Relaxed structures: KRuPb2O6

Films of KRuPb2O6 with (010) faces were cut to different thicknesses. Each has the bulk's composition, and bare surfaces. Indices refer to the conventional cell of the ordered crystal (P21/c). The in-plane lattice was held at the bulk's, and all atoms relaxed.

The (010) surface of KRuPb2O6 (P21/c), 6.3 Å film, spin-polarized, relaxed in PBEsol:
20
Lattice="5.6292 0 0 -0.0716 8.3441 0 0 0 18.7488" pbc="T T F"
O 1.14 8.336 6.844
O 3.412 1.475 7
O 3.37 6.887 6.963
K 3.035 4.164 7.668
Ru 2.757 8.337 7.813
Pb 0.046 1.768 7.917
Pb -0.021 6.579 7.921
O 4.582 0.001 8.823
O 1.92 1.254 9.094
O 1.882 7.093 9.085
O 4.732 2.921 9.664
O 4.699 5.426 9.655
O 1.732 4.173 9.926
Pb 2.83 2.407 10.828
Pb 2.824 5.94 10.832
Ru -0.022 4.165 10.936
K 0.185 8.336 11.08
O 0.561 5.647 11.749
O 0.591 2.714 11.786
O 3.99 4.164 11.904

The (010) surface of KRuPb2O6 (P21/c), 6.3 Å film, spin-polarized, relaxed in r2SCAN:
20
Lattice="5.6243 0.0237 0 -0.0366 8.4073 0 0 0 18.7488" pbc="T T F"
O 1.169 8.343 6.849
O 3.453 6.982 6.904
O 3.337 1.501 7.043
K 3.04 4.257 7.649
Ru 2.788 8.38 7.796
Pb 0.072 1.79 7.855
Pb 0.004 6.622 7.976
O 4.606 0.042 8.798
O 1.866 1.268 9.118
O 1.963 7.149 9.072
O 4.659 5.484 9.631
O 4.793 2.957 9.676
O 1.775 4.234 9.951
Pb 2.835 2.431 10.773
Pb 2.866 6.005 10.894
Ru -0.006 4.164 10.953
K 0.246 0.041 11.1
O 0.506 5.693 11.705
O 0.659 2.767 11.845
O 3.999 4.151 11.9

The (010) surface of KRuPb2O6 (P21/c), 9.4 Å film, spin-polarized, relaxed in PBEsol:
30
Lattice="5.6292 0 0 -0.0716 8.3441 0 0 0 21.8855" pbc="T T F"
O 3.314 6.868 6.987
O 1.095 8.328 6.975
O 3.337 1.483 7.072
K 3.07 4.159 7.765
Pb 0.046 6.525 7.933
Ru 2.79 8.317 7.869
Pb 0.116 1.795 7.963
O 4.542 8.321 8.735
O 1.948 1.236 9.243
O 1.925 7.094 9.204
O 4.752 2.786 9.883
O 1.594 4.176 9.888
O 4.727 5.529 9.864
K 0 0 10.943
Pb 2.782 2.407 10.939
Ru -0.036 4.172 10.943
Pb 2.775 5.937 10.947
O 0.831 2.815 12.022
O 3.963 4.168 11.998
O 0.806 5.558 12.003
O 3.609 7.108 12.642
O 3.632 1.25 12.682
O 1.015 0.023 13.151
Pb 5.441 6.549 13.922
Ru 2.768 0.027 14.016
Pb 5.511 1.819 13.952
K 2.487 4.185 14.121
O 2.22 6.861 14.813
O 4.462 0.016 14.91
O 2.244 1.476 14.898

The (010) surface of KRuPb2O6 (P21/c), 9.4 Å film, spin-polarized, relaxed in r2SCAN (doubtful):
30
Lattice="5.6243 0.0237 0 -0.0366 8.4073 0 0 0 21.8855" pbc="T T F"
O 3.368 6.948 6.971
O 1.143 8.379 7.029
O 3.32 1.489 7.093
K 3.115 4.209 7.745
Pb 0.108 6.548 7.948
Ru 2.845 8.375 7.877
Pb 0.147 1.817 7.972
O 4.617 8.394 8.713
O 1.994 7.148 9.243
O 1.963 1.269 9.303
O 4.731 2.816 9.885
O 1.632 4.231 9.89
O 4.701 5.6 9.87
K 0 0 10.943
Pb 2.794 2.447 10.927
Ru -0.018 4.204 10.943
Pb 2.793 5.984 10.958
O 0.886 2.831 12.016
O 3.956 4.2 11.996
O 0.857 5.615 12
O 3.593 1.283 12.643
O 3.625 7.162 12.582
O 0.97 0.036 13.173
Pb 5.48 1.883 13.937
Pb 5.441 6.614 13.913
Ru 2.743 0.056 14.009
K 2.473 4.222 14.141
O 2.267 6.942 14.792
O 4.445 0.052 14.856
O 2.22 1.483 14.914

The (010) surface of KRuPb2O6 (P21/c), 12.5 Å film, spin-polarized, relaxed in PBEsol:
40
Lattice="5.6292 0 0 -0.0716 8.3441 0 0 0 25.0222" pbc="T T F"
O 1.143 0.005 6.96
O 3.309 6.908 6.957
O 3.31 1.521 7.113
K 3.022 4.205 7.762
Pb 0.014 6.553 7.92
Ru 2.762 8.332 7.871
Pb 0.094 1.8 7.991
O 4.511 8.327 8.76
O 1.913 7.062 9.153
O 1.911 1.198 9.263
O 4.827 2.762 9.949
O 4.813 5.547 9.903
O 1.645 4.162 9.954
Pb 2.771 2.383 10.964
Ru -0.035 4.174 10.998
Pb 2.763 5.954 10.955
K 5.485 8.306 11.003
O 3.979 4.185 11.957
O 0.834 2.866 12.138
O 0.804 5.535 12.099
O 3.655 1.363 12.923
O 3.613 7.038 12.884
O 1.2 0.013 13.065
Ru 2.815 0.002 14.025
K 2.706 4.134 14.019
Pb -0.016 1.782 14.067
Pb 5.549 6.555 14.058
O 2.034 1.375 15.119
O 1.976 6.934 15.073
O 4.424 8.334 15.068
O 4.69 5.37 15.759
O 4.763 2.89 15.869
O 1.732 4.155 16.263
Pb 2.873 5.972 17.031
Pb 2.864 2.381 17.103
Ru -0.017 4.16 17.151
K 0.244 0.032 17.26
O 0.459 5.693 17.909
O 0.53 2.736 18.065
O 3.922 4.177 18.062

The (010) surface of KRuPb2O6 (P21/c), 12.5 Å film, spin-polarized, relaxed in r2SCAN (doubtful):
40
Lattice="5.6243 0.0237 0 -0.0366 8.4073 0 0 0 25.0222" pbc="T T F"
O 3.426 7.066 6.853
O 1.129 8.4 7.046
O 3.255 1.567 7.257
K 3.094 4.28 7.81
Pb 0.084 6.579 7.892
Ru 2.843 8.367 7.901
Pb 0.159 1.829 8.038
O 4.619 8.381 8.735
O 2.034 7.095 9.161
O 1.898 1.199 9.463
O 4.771 5.618 9.939
O 4.738 2.8 9.971
O 1.646 4.221 10.009
Pb 2.759 2.438 10.985
Ru 5.564 4.236 11.02
Pb 2.768 6.004 11.016
K 5.436 8.401 11.006
O 3.934 4.202 11.98
O 0.86 2.85 12.153
O 0.787 5.589 12.175
O 3.618 1.398 12.848
O 3.654 7.066 12.869
O 1.104 8.394 13.043
Ru 2.77 0.02 14.003
Pb 5.598 1.812 14.006
K 2.642 4.185 14.017
Pb 5.553 6.653 14.037
O 4.476 0.03 15.014
O 1.977 1.403 15.084
O 1.908 6.992 15.051
O 4.692 5.414 15.56
O 4.864 2.903 15.862
O 1.825 4.166 16.287
Pb 2.953 6.045 16.985
Pb 2.914 2.388 17.13
Ru 0.049 4.151 17.121
K 0.3 0.065 17.212
O 0.425 5.759 17.765
O 3.959 4.208 17.976
O 0.632 2.85 18.169
